Monoclinic Ca3La3Rh3PdPt2 from first principles

Ca3La3Rh3PdPt2 was built from CaLaIrNi (Amm2) by replacing Ir by Rh, then replacing Ni by Pt, then replacing 33.3% of the Pt by Pd in an ordered pattern.

r2SCAN: meta-GGA DFT, gave the structure
HSE06: hybrid DFT, relaxed for itself
PBEsol: plane-wave DFT, relaxed for itself
PET-OMat-S: machine-learned potential, relaxed for itself

Computing times, on virtual CPUs of a shared Intel Xeon server
Method | k-points | One run
r2SCAN | 6×5×5 | 3.5 min on 2 CPUs
PBEsol | 6×5×5 | 4.1 min on 1 CPU
r2SCAN+SOC | 6×5×5 | 3.8 min on 4 CPUs
HSE06 | 6×5×5 | 3 min on 8 CPUs
HISS | 6×5×5 | 2.4 min on 8 CPUs
PET-OMat-S | n/a | under 1 s on 1 CPU
One run is the wall time to compute the 12-atom cell from scratch, at fixed geometry with those k-points, plus any analysis of its bands, orbitals and charges, which differs between methods.

HSE06 tends to make a metal's bands too wide and its moments too large, so a GGA is often nearer to measurement. The density of states is a broadened average over interpolated bands, and can be 20% or more from the value at the Fermi level itself.

The crystal is monoclinic (C2). Its primitive cell in fractional coordinates:
a, b, c = 5.781, 7.266, 7.266 Å; α, β, γ = 79.53°, 76.64°, 103.36°
Ca 0.0033 0.0007 0.995
Ca 0.3333 0.6641 0.3308
Ca 0.6633 0.3283 0.6674
Pd 0.8333 0.605 0.2717
Pt 0.1667 0.2749 0.6033
Pt 0.4999 0.9367 0.9416
La 0.8333 0.8882 0.5549
La 0.1656 0.5501 0.8817
La 0.501 0.2151 0.2168
Rh 0.9981 0.2751 0.2742
Rh 0.3333 0.9416 0.6082
Rh 0.6685 0.6075 0.9418

Formation energy (eV/atom): r2SCAN gives −0.816, HSE06 gives −0.868, PBEsol gives −0.699, PET-OMat-S gives −0.754
Volume per atom (Å³): r2SCAN gives 23.32, HSE06 gives 23.43, PBEsol gives 22.52, PET-OMat-S gives 23.75
Bulk modulus (GPa): PET-OMat-S gives 65
Density of states within 0.4 eV of E_F (states/eV per atom): r2SCAN gives 0.34, HSE06 gives 0.26, PBEsol gives 0.38

It has no band gap in r2SCAN. It has none in HSE06 or HISS either.

At 0 K, r2SCAN finds no imaginary vibration at the zone centre.